Crystal record: MgZnI4 (I41/amd)

MgZnI4 was modelled from CdZnF4 (I41/amd; itself made from CdF2 by substitution) by replacing Cd by Hg, then replacing Hg by Mg, then replacing F by I.

We optimised the atoms and lattice with plane-wave PBE in VASP, keeping the symmetry. For comparison we relaxed it with the machine-learned potential PET-MAD-S 1.6.

Computing times, on virtual CPUs of a shared server
Method | k-points | One run
PBE (VASP) | 6×6×6 | 3.4 min on 8 CPUs
PET-MAD-S 1.6 | n/a | under 1 s on 1 CPU
One run is the wall time to compute the 12-atom cell from scratch, at fixed geometry with those k-points, plus any analysis of its bands, orbitals and charges, which differs between methods.

A machine-learned potential finds that this structure, once disturbed, distorts and gains at least 489 meV per atom. The formation energy's elemental references include the I2 molecule.

The crystal is tetragonal (I41/amd). Its primitive cell in fractional coordinates:
a, b, c = 9.175, 9.175, 9.175 Å; α, β, γ = 131.86°, 131.86°, 70.44°
I 0.6245 0.625 0.4995
I 0.875 0.8745 0.4995
I 0.875 0.3755 0.0005
I 0.1255 0.625 0.0005
I 0.1255 0.125 0.5005
I 0.375 0.3755 0.5005
I 0.375 0.8745 0.9995
I 0.6245 0.125 0.9995
Zn 0.25 0.75 0.5
Zn 0.5 0.5 0
Mg 0 0 0
Mg 0.75 0.25 0.5

Mg has 8 I at 3.24 Å; Zn has 8 I at 3.24 Å.

Property | PBE | PET-MAD-S 1.6
Formation energy (eV/atom) | −0.385 | −0.499
Volume per atom (Å³) | 34.98 | 34.07

It has no band gap in PBE.

At 0 K, PET-MAD-S 1.6 finds it unstable, with imaginary vibration at the zone centre (down to 109i cm⁻¹).